Relaxed structures: Y4Zn3Ga

The amount of Er in Y4Zn3Ga was varied, by putting it in place of one Y atom (next to 1 Ga and 7 Zn) in cells of 32 and 8 atoms. In each cell the atoms and the lattice relaxed.

Y4Zn3Ga (R-3m), relaxed in PBEsol+U (VASP):
{"group": "R-3m", "cell": {"a": 4.982, "c": 24.441}, "sites": [["Ga", "3b", 0, 0, 0.5], ["Y", "6c", 0, 0, 0.1249], ["Y", "6c", 0, 0, 0.3749], ["Zn", "3a", 0, 0, 0], ["Zn", "6c", 0, 0, 0.2518]]}

Er substituting for Y (next to 1 Ga and 7 Zn) in Y4Zn3Ga (R-3m), 25% Er, spin-polarized, relaxed in PBEsol (our DFT code):
8
Lattice="-2.487 4.3075 0 2.487 4.3075 0 -2.487 -1.4358 -8.1461" pbc="T T T"
Er -2.487 1.436 -7.131
Zn -2.487 4.308 -6.121
Y 0 2.872 -5.139
Ga 0 5.743 -4.059
Y -2.487 4.308 -3.056
Zn 0 2.872 -2.009
Y 0 5.743 -0.971
Zn -2.487 4.308 -0.027

Er substituting for Y (next to 1 Ga and 7 Zn) in Y4Zn3Ga (R-3m), 25% Er, spin-polarized, relaxed in r2SCAN (VASP):
8
Lattice="-2.5124 4.3516 0 2.5124 4.3516 0 -2.5124 -1.4505 -8.2308" pbc="T T T"
Er -2.512 1.451 -7.202
Zn -2.512 4.352 -6.226
Y 0 2.901 -5.178
Ga 0 5.802 -4.113
Y -2.512 4.352 -3.087
Zn 0 2.901 -2
Y 0 5.802 -0.998
Zn -2.512 4.352 -0.003
